Trigonal BaSrIrAg from first principles

BaSrIrAg was built from BaSrIrZn (R3m) by replacing Zn by Ag.

The geometry is from r2SCAN (VASP, 520 eV cutoff) under symmetry constraints. Values from PBEsol (GPAW), the machine-learned potential PET-OMAD-S and SOGGA11 (VASP) follow a separate relaxation.

Computing times, on virtual CPUs of a shared Intel Xeon server
Method | k-points | One run
r2SCAN (VASP) | 10×10×10 | not given
PBEsol (GPAW) | 10×10×10 | 2.9 min on 8 CPUs
SOGGA11 (VASP) | 10×10×10 | not given
PET-OMAD-S | n/a | under 1 s on 1 CPU
One run is the wall time to compute the 4-atom cell from scratch, at fixed geometry with those k-points, plus any analysis of its bands, orbitals and charges, which differs between methods.

In a related crystal, the mean Fermi velocity still moved on a denser k-mesh. The Fermi velocity is from interpolated bands, which at times puts it 10 to 20% too low. SOGGA11 is a GGA of the Minnesota family, which keeps the gradient expansion to second order and was otherwise fitted to molecules. The density of states is a broadened average over interpolated bands, and can be 20% or more from the value at the Fermi level itself. A review of the runs doubts the density of states, as the average over energy may be far from the value at the Fermi level itself, and can even change the other way.

The crystal is trigonal (R3m). Its primitive cell in fractional coordinates:
a, b, c = 4.588, 4.588, 8.452 Å; α, β, γ = 90°, 105.75°, 120°
Ag 0.1587 0.5793 0.738
Sr 0.6744 0.8372 0.5116
Ba 0.9967 0.9984 0.9951
Ir 0.4972 0.2486 0.7458

At 0 K, PET-OMAD-S finds no imaginary vibration in a supercell of 32 atoms.

Property | r2SCAN | PBEsol | PET-OMAD-S | SOGGA11
Formation energy (eV/atom) | −0.132 | −0.035 | −0.001 | −0.109
Volume per atom (Å³) | 36.58 | 34.79 | 34.96 | 40.80
Bulk modulus (GPa) | n/a | n/a | 30 | n/a
Density of states at E_F (states/eV per atom) | 0.47 | 0.47 | n/a | 0.73
Mean Fermi velocity (10⁵ m/s) | 2.4 | 2.2 | n/a | 2.0

It has no band gap in r2SCAN.